Computed properties of Ca2ZnS3 (P-3m1)

This crystal was built from Ca2MgS3 (P-3m1) by replacing Mg by Zn.

We optimised the atoms and lattice with plane-wave PBEsol in Quantum ESPRESSO, keeping the symmetry. We then ran the hybrid HSE06 (VASP) and r2SCAN+SOC (VASP) on the result.

Computing times, on virtual CPUs of a shared Intel Xeon server
Method | k-points | One run
PBEsol (Quantum ESPRESSO) | 8×8×3 | 3.2 min on 1 CPU
r2SCAN (GPAW) | 8×8×3 | not given
r2SCAN+SOC (VASP) | 8×8×3 | not given
MN15-L (VASP) | 8×8×3 | not given
DD-PBE0 (VASP) | 4×4×2 | not given
HSE06 (VASP) | 4×4×2 | not given
RPA@r2SCAN (VASP) | n/a | not given
One run is the wall time to compute the 6-atom cell from scratch, at fixed geometry with those k-points, plus any analysis of its bands, orbitals and charges, which differs between methods. One run of DD-PBE0 (VASP) leaves out the run for its permittivity. Semilocal runs correct the energies, forces and stresses of HSE06 (VASP) for a coarse k-mesh, and a single run's time leaves them out. The RPA's time for a cell covers about twenty starts of its program, on the primitive cell and several k-meshes, which count as one run.

A machine-learned potential finds that this structure, once disturbed, distorts and gains at least 44 meV per atom. The formation energy's elemental references include the S8 molecule. The HSE06 k-mesh is coarse, which can put its gap about 0.05 eV off.

data_Ca2ZnS3
_symmetry_space_group_name_H-M 'P-3m1'
_symmetry_Int_Tables_number 164
_cell_length_a 3.848
_cell_length_b 3.848
_cell_length_c 9.343
_cell_angle_alpha 90
_cell_angle_beta 90
_cell_angle_gamma 120
loop_
_atom_site_label
_atom_site_fract_x
_atom_site_fract_y
_atom_site_fract_z
Zn1 0 0 0
S1 0 0 0.5
S2 0.6667 0.3333 0.1423
Ca1 0.3333 0.6667 0.3218

Ca has 6 S at 2.78 Å; Zn has 6 S at 2.59 Å.

Band gap (eV): PBEsol gives 2.33, HSE06 gives 3.50, r2SCAN+SOC gives 2.88
Formation energy (eV/atom): PBEsol gives −1.620
Volume per atom (Å³): PBEsol gives 19.97
Bulk modulus (GPa): PBEsol gives 71
Harmonic-mean electron mass (m_e): PBEsol gives 0.476, HSE06 gives 0.449
Harmonic-mean hole mass (m_e): PBEsol gives 0.53, HSE06 gives 0.53

In PBEsol the gap is indirect; the valence edge is mainly S p; the conduction edge is mainly Ca d. BLYP in the program VASP disagrees on the volume per atom, giving 22.02 Å³.

At 0 K, PBEsol finds no imaginary vibration at the zone centre, though BLYP in the program VASP finds it unstable against strain. The RPA's numerical error is about 5 meV per atom in a crystal with a clear gap and 15 in one without, or at times three times that, so it doesn't resolve smaller differences. In RPA@r2SCAN (VASP), at the PBEsol geometry and so with some strain energy, this crystal's formation energy from the elements is −1.899 eV/atom.